Computed properties of InAl7N5As3 (Pm)

InAl7N5As3 was built from InAl7N5P3 (Pm; itself made from AlN by substitution) by replacing P by As.

Our DFT code relaxed the cell in r2SCAN, with our DFT code's soft PAW datasets, plane waves to 500 eV, Gaussian smearing of 0.02 eV. A copy was also relaxed with the hybrid HSE06 (our DFT code) and PBEsol (our DFT code).

Computing times, on virtual CPUs of a shared AMD EPYC server
Method | k-points | One run
r2SCAN (our DFT code) | 4×7×2 | 73 s on 1 CPU
PBEsol (our DFT code) | 4×7×2 | 47 s on 1 CPU
r2SCAN+D3(BJ) (our DFT code) | 4×7×2 | 52 s on 1 CPU
TM (VASP) | 4×7×2 | not given
HSE06 (our DFT code) | 3×5×2 | 1.9 min on 1 CPU
HSEsol (our DFT code) | 3×5×2 | 1.9 min on 1 CPU
One run is the wall time to compute the 16-atom cell from scratch, at fixed geometry with those k-points, plus any analysis of its bands, orbitals and charges, which differs between methods. Semilocal runs correct the energies, forces and stresses of HSE06 (our DFT code) and HSEsol (our DFT code) for a coarse k-mesh, and a single run's time leaves them out.

The HSE06 k-mesh is coarse, which can put its gap about 0.1 eV off.

Monoclinic, Pm (No. 6), with a = 6.056 Å, b = 3.490 Å, c = 11.315 Å, β = 90.7°
N 1a (0.149, 0, 0.4432), 1b (0.372, 1/2, 0.1976), 1b (0.657, 1/2, 0.4506), 1b (0.688, 1/2, 0.9237), 1a (0.824, 0, 0.6867)
Al 1b (0.307, 1/2, 0.4784), 1a (0.119, 0, 0.7413), 1b (0.415, 1/2, 0.0259), 1b (0.636, 1/2, 0.2845), 1a (0.819, 0, 0.5039), 1b (0.700, 1/2, 0.7509), 1a (0.804, 0, 0.9725)
As 1a (0.192, 0, 0.9503), 1b (0.335, 1/2, 0.6811), 1a (0.797, 0, 0.1830)
In 1a (0.187, 0, 0.2465)

At 0 K, r2SCAN finds no imaginary vibration at the zone centre.

Property | r2SCAN | HSE06 | PBEsol
Band gap (eV) | 0.00 | 0.28 | 0.00
Formation energy (eV/atom) | −0.693 | −0.605 | −0.571
Volume per atom (Å³) | 14.94 | 14.86 | 14.88
Bulk modulus (GPa) | n/a | n/a | 111

It has no band gap in r2SCAN.